Relaxed structures: AgCd2FeTe4

Biaxial strain was applied to AgCd2FeTe4 in the (001) plane. Positive strain is tensile. Indices refer to the conventional cell of the ordered crystal (Cm). The atoms and the rest of the lattice relaxed, so that the only stress is the imposed one.

AgCd2FeTe4 (Cm), +1% biaxial strain in the (001) plane, spin-polarized, relaxed in PBE (VASP):
{"group": "Cm", "cell": {"a": 15.205, "b": 4.562, "c": 7.772, "beta": 100.0}, "sites": [["Ag", "2a", 0.2513, 0, 0.7516], ["Cd", "2a", 0.4934, 0, 0.4988], ["Cd", "2a", 0.4989, 0.5, 0.0031], ["Fe", "2a", 0.2535, 0.5, 0.2481], ["Te", "2a", 0.064, 0, 0.6856], ["Te", "2a", 0.0786, 0.5, 0.1946], ["Te", "2a", 0.3016, 0, 0.4149], ["Te", "2a", 0.3087, 0.5, 0.9533]]}

AgCd2FeTe4 (Cm), +2% biaxial strain in the (001) plane, spin-polarized, relaxed in PBE (VASP):
{"group": "Cm", "cell": {"a": 15.356, "b": 4.607, "c": 7.693, "beta": 100.72}, "sites": [["Ag", "2a", 0.2506, 0, 0.7526], ["Cd", "2a", 0.4932, 0, 0.4986], ["Cd", "2a", 0.4986, 0.5, 0.0034], ["Fe", "2a", 0.2531, 0.5, 0.2488], ["Te", "2a", 0.064, 0, 0.6847], ["Te", "2a", 0.0791, 0.5, 0.194], ["Te", "2a", 0.3021, 0, 0.415], ["Te", "2a", 0.3092, 0.5, 0.9531]]}

AgCd2FeTe4 (Cm), +3% biaxial strain in the (001) plane, spin-polarized, relaxed in PBE (VASP):
{"group": "Cm", "cell": {"a": 15.508, "b": 4.652, "c": 7.615, "beta": 101.46}, "sites": [["Ag", "2a", 0.2499, 0, 0.7533], ["Cd", "2a", 0.493, 0, 0.4986], ["Cd", "2a", 0.4982, 0.5, 0.0039], ["Fe", "2a", 0.2528, 0.5, 0.2493], ["Te", "2a", 0.064, 0, 0.6839], ["Te", "2a", 0.0797, 0.5, 0.1935], ["Te", "2a", 0.3026, 0, 0.4149], ["Te", "2a", 0.3097, 0.5, 0.9527]]}

AgCd2FeTe4 (Cm), +3% biaxial strain in the (001) plane, other dimensions held, spin-polarized, relaxed in PBE (VASP):
{"group": "Cm", "cell": {"a": 15.506, "b": 4.652, "c": 7.859, "beta": 99.55}, "sites": [["Ag", "2a", 0.2498, 0, 0.7537], ["Cd", "2a", 0.4938, 0, 0.5], ["Cd", "2a", 0.4996, 0.5, 0.0037], ["Fe", "2a", 0.2528, 0.5, 0.2473], ["Te", "2a", 0.0632, 0, 0.6843], ["Te", "2a", 0.0789, 0.5, 0.1934], ["Te", "2a", 0.3023, 0, 0.4137], ["Te", "2a", 0.3096, 0.5, 0.9539]]}
